Relaxed structures: YSc2N3

One point defect at a time was put into YSc2N3: N vacancy (site 2 of 4); N vacancy (site 3 of 4); F interstitial. The perfect cell has 24 atoms. Its lattice was held, and the atoms relaxed.

YSc2N3 (P2/m), relaxed in PBE (VASP):
{"group": "P2/m", "cell": {"a": 5.706, "b": 3.296, "c": 8.068, "beta": 90.08}, "sites": [["N", "1c", 0, 0, 0.5], ["N", "1h", 0.5, 0.5, 0.5], ["N", "2m", 0.3259, 0, 0.1618], ["N", "2n", 0.1586, 0.5, 0.8416], ["Sc", "1a", 0, 0, 0], ["Sc", "1e", 0.5, 0.5, 0], ["Sc", "2n", 0.1645, 0.5, 0.3282], ["Y", "2m", 0.3317, 0, 0.6694]]}

A neutral N vacancy (site 2 of 4) in YSc2N3 (P2/m), 24-atom cell, relaxed in PBE (VASP):
{"group": "C2/m", "cell": {"a": 11.412, "b": 6.593, "c": 9.875, "beta": 125.22}, "sites": [["N", "2c", 0, 0, 0.5], ["N", "4f", 0.25, 0.25, 0.5], ["N", "4i", 0.1672, 0.5, 0.1654], ["N", "4i", 0.1673, 0, 0.1608], ["N", "8j", 0.0925, 0.2513, 0.8407], ["Sc", "4g", 0, 0.2469, 0], ["Sc", "4i", 0.2498, 0.5, 0.996], ["Sc", "8j", 0.1776, 0.2383, 0.6814], ["Y", "4i", 0.0789, 0.5, 0.3297], ["Y", "4i", 0.0812, 0, 0.3322]]}

A neutral N vacancy (site 3 of 4) in YSc2N3 (P2/m), 24-atom cell, relaxed in PBE (VASP):
23
Lattice="-5.7062 3.2963 -0.0041 5.7062 3.2963 0.0041 -0.0058 -3.2963 -8.0677" pbc="T T T"
Sc 0.006 0.054 -8.026
Sc 2.754 1.648 -8.013
Sc 0.006 3.242 -8.026
N 0.878 -1.648 -6.8
N -1.867 -0.025 -6.781
N 3.839 0.025 -6.777
N 0.904 1.648 -6.811
Sc -0.94 -1.648 -5.471
Y -3.812 0.018 -5.402
Y 1.894 -0.018 -5.397
Sc -0.949 1.648 -5.37
N 0.003 0.028 -4.027
N -2.83 1.648 -4.04
N 2.842 1.648 -3.99
N 0.003 3.268 -4.027
Sc 1.024 1.648 -2.733
Y -1.895 3.314 -2.687
Y 3.811 3.279 -2.683
Sc 0.942 4.944 -2.629
N -3.856 3.294 -1.311
N 1.85 3.299 -1.307
N -0.908 4.944 -1.275
Sc 2.84 1.648 -0.016

A neutral F interstitial in YSc2N3 (P2/m), 24-atom cell, relaxed in PBE (VASP):
25
Lattice="-5.7062 3.2963 -0.0041 5.7062 3.2963 0.0041 -0.0058 -3.2963 -8.0677" pbc="T T T"
Sc -0.025 -3.216 -8.041
N 0.871 1.736 -6.855
N 0.897 -1.587 -6.781
N -1.944 0.049 -6.759
N 3.814 0.094 -6.763
Sc -1.128 1.677 -5.651
Sc -1.055 -1.498 -5.529
Y -3.875 0.042 -5.401
Y 1.823 0.123 -5.371
N -0.003 -0.166 -4.034
N -0.003 1.28 -4.034
N -2.954 1.715 -4.041
N 2.948 1.715 -4.026
F -0.003 3.773 -4.034
Y -1.828 0.123 -2.696
Y -1.837 3.338 -2.671
Sc -4.657 1.798 -2.543
Sc 1.122 1.677 -2.416
N -3.768 3.345 -1.313
N 1.886 3.39 -1.3
N -0.903 5.005 -1.286
N -0.877 1.736 -1.212
Sc -2.853 1.705 -0.002
Sc 2.853 1.731 0.002
Sc 0.019 3.377 -0.026
